Relaxed structures: HfN

In HfN, one Hf atom in 27 was replaced by Sc or Nb. All runs used one cell of 54 atoms, in which the atoms and the lattice relaxed.

Sc substituting for Hf in HfN (Fm-3m), 1 in 27, relaxed in PBE:
{"group": "Fm-3m", "cell": {"a": 13.637}, "sites": [["Hf", "24e", 0, 0, 0.1662], ["Hf", "32f", 0.1666, 0.1666, 0.1666], ["Hf", "48i", 0, 0.1662, 0.3338], ["N", "4a", 0, 0, 0], ["N", "24e", 0, 0, 0.3333], ["N", "32f", 0.1667, 0.1667, 0.3333], ["N", "48h", 0, 0.1667, 0.1667], ["Sc", "4b", 0, 0, 0.5]]}

Nb substituting for Hf in HfN (Fm-3m), 1 in 27, relaxed in PBE:
{"group": "Fm-3m", "cell": {"a": 13.631}, "sites": [["Hf", "24e", 0, 0, 0.1655], ["Hf", "32f", 0.1668, 0.1668, 0.1668], ["Hf", "48i", 0, 0.1653, 0.3347], ["N", "4a", 0, 0, 0], ["N", "24e", 0, 0, 0.3307], ["N", "32f", 0.1665, 0.1665, 0.3335], ["N", "48h", 0, 0.1672, 0.1672], ["Nb", "4b", 0, 0, 0.5]]}
